Relaxed structures: TiMo4S8Se2

Sheets with different numbers of layers were taken from layered TiMo4S8Se2, stacked as in the bulk. Each sheet stands free in vacuum, and its atoms and in-plane lattice relaxed.

TiMo4S8Se2 (Cm), relaxed in rVV10:
{"group": "Cm", "cell": {"a": 15.549, "b": 3.273, "c": 11.324, "beta": 94.75}, "sites": [["Mo", "2a", 0.0941, 0.5, 0.8044], ["Mo", "2a", 0.3005, 0.5, 0.3936], ["Mo", "2a", 0.3985, 0, 0.2006], ["Mo", "2a", 0.4976, 0.5, 0.9995], ["S", "2a", 0.0501, 0, 0.6517], ["S", "2a", 0.1141, 0.5, 0.0191], ["S", "2a", 0.1497, 0.5, 0.4452], ["S", "2a", 0.2483, 0, 0.2451], ["S", "2a", 0.3177, 0.5, 0.6115], ["S", "2a", 0.3488, 0.5, 0.0511], ["S", "2a", 0.4167, 0, 0.4162], ["S", "2a", 0.4446, 0, 0.8504], ["Se", "2a", 0.0257, 0, 0.2264], ["Se", "2a", 0.2218, 0, 0.8243], ["Ti", "2a", 0.2015, 0, 0.5909]]}

A sheet of TiMo4S8Se2 (Cm), 1 layer, relaxed in r2SCAN+D3(BJ):
15
Lattice="3.2198 0 0 -1.6099 14.0372 0 0 0 16.312" pbc="T T F"
S 1.61 4.624 6.499
S 0 7.417 6.503
S 0 1.875 6.584
S 1.61 10.345 6.601
S 0 13.168 6.559
Mo 0 5.532 8.041
Ti 1.61 8.337 8.018
Mo 0 0.024 8.113
Mo 1.61 2.825 8.097
Mo 0 11.33 8.098
S 0 7.424 9.549
S 1.61 4.686 9.609
S 0 13.152 9.649
Se 0 1.898 9.809
Se 1.61 10.301 9.75

A sheet of TiMo4S8Se2 (Cm), 1 layer, relaxed in rVV10:
15
Lattice="3.2617 0 0 -1.6309 14.2127 0 0 0 16.312" pbc="T T F"
S 1.631 4.684 6.477
S 0 7.515 6.477
S 0 13.331 6.537
S 0 1.898 6.563
S 1.631 10.469 6.582
Mo 0 5.608 8.038
Ti 1.631 8.439 8.01
Mo 0 0.023 8.114
Mo 1.631 2.861 8.096
Mo 0 11.468 8.098
S 1.631 4.748 9.628
S 0 7.525 9.565
S 0 13.313 9.67
Se 0 1.922 9.843
Se 1.631 10.424 9.782

A sheet of TiMo4S8Se2 (Cm), 2 layers, relaxed in r2SCAN+D3(BJ):
30
Lattice="3.2232 0 0 -1.6116 14.0459 0 0 0 22.466" pbc="T T F"
S 1.612 4.631 6.537
S 0 7.414 6.536
S 0 1.871 6.59
S 1.612 10.327 6.607
S 0 13.163 6.551
Mo 0 0.009 8.108
Mo 1.612 2.815 8.108
Mo 0 5.532 8.081
Ti 1.612 8.318 8.052
Mo 0 11.327 8.093
S 1.612 4.667 9.632
S 0 7.423 9.593
S 0 13.147 9.638
Se 1.612 10.306 9.74
Se 0 1.876 9.801
S 1.612 2.777 12.673
S 0 5.658 12.749
S 1.612 8.491 12.684
S 0 11.259 12.721
S 1.612 14.014 12.656
Mo 1.612 0.88 14.181
Ti 0 3.656 14.2
Mo 1.612 6.663 14.223
Mo 0 9.396 14.229
Mo 1.612 12.202 14.228
S 0 0.016 15.74
S 1.612 2.754 15.728
S 1.612 8.49 15.766
Se 0 5.65 15.888
Se 0 11.267 15.934

A sheet of TiMo4S8Se2 (Cm), 2 layers, relaxed in rVV10:
30
Lattice="3.2675 0 0 -1.6338 14.2343 0 0 0 22.466" pbc="T T F"
S 0 1.903 6.544
S 1.634 4.703 6.492
S 0 7.524 6.493
S 0 13.343 6.504
S 1.634 10.466 6.565
Ti 1.634 8.436 8.023
Mo 0 0.014 8.081
Mo 1.634 2.86 8.082
Mo 0 5.617 8.058
Mo 0 11.481 8.068
S 1.634 4.737 9.631
S 0 7.533 9.588
S 0 13.328 9.634
Se 1.634 10.445 9.749
Se 0 1.907 9.81
S 1.634 2.811 12.678
S 0 5.72 12.748
S 1.634 8.597 12.679
S 0 11.407 12.724
S 1.634 14.198 12.657
Mo 1.634 0.889 14.206
Ti 0 3.703 14.222
Mo 1.634 6.741 14.239
Mo 0 9.515 14.248
Mo 1.634 12.362 14.252
S 0 0.011 15.788
S 1.634 2.791 15.769
S 1.634 8.594 15.805
Se 0 5.717 15.94
Se 0 11.409 15.99
